Trigonal Fe5CuSe6 from first principles

This crystal was derived from Mn5CuSe6 (R-3; itself made from MnSe by substitution) by replacing Mn by Fe.

PBE: plane-wave DFT (VASP), gave the structure
MACE-MPA-0: machine-learned potential, relaxed for itself

Computing times, on virtual CPUs of a shared server
Method | k-points | One run
PBE (VASP) | 6×6×6 | 2.9 min on 8 CPUs
MACE-MPA-0 | n/a | under 1 s on 1 CPU
One run is the wall time to compute the 12-atom cell from scratch, at fixed geometry with those k-points, plus any analysis of its bands, orbitals and charges, which differs between methods.

The density of states is a broadened average over interpolated bands, and can be 20% or more from the value at the Fermi level itself. The spins were started parallel, and another order may lie lower.

Property | Method and value
Formation energy (eV/atom) | PBE gives −0.097, MACE-MPA-0 gives −0.090
Spin moment per atom (μB) | PBE gives 0.82
Volume per atom (Å³) | PBE gives 15.99, MACE-MPA-0 gives 16.19
Bulk modulus (GPa) | MACE-MPA-0 gives 55
Density of states within 0.4 eV of E_F (states/eV per atom) | PBE gives 0.95

It has no band gap in PBE, and the states at the Fermi level are mainly Fe d. Local-orbital LDA in the program CP2K has no result, as it didn't converge within the allowed steps.

At 0 K, MACE-MPA-0 finds no imaginary vibration at the zone centre.

data_Fe5CuSe6
_symmetry_space_group_name_H-M 'R-3'
_symmetry_Int_Tables_number 148
_cell_length_a 6.588
_cell_length_b 6.588
_cell_length_c 15.309
_cell_angle_alpha 90
_cell_angle_beta 90
_cell_angle_gamma 120
loop_
_atom_site_label
_atom_site_fract_x
_atom_site_fract_y
_atom_site_fract_z
Fe1 0 0 0.3299
Fe2 0 0 0.1721
Fe3 0 0 0.5
Cu1 0 0 0
Se1 0.0042 0.3379 0.089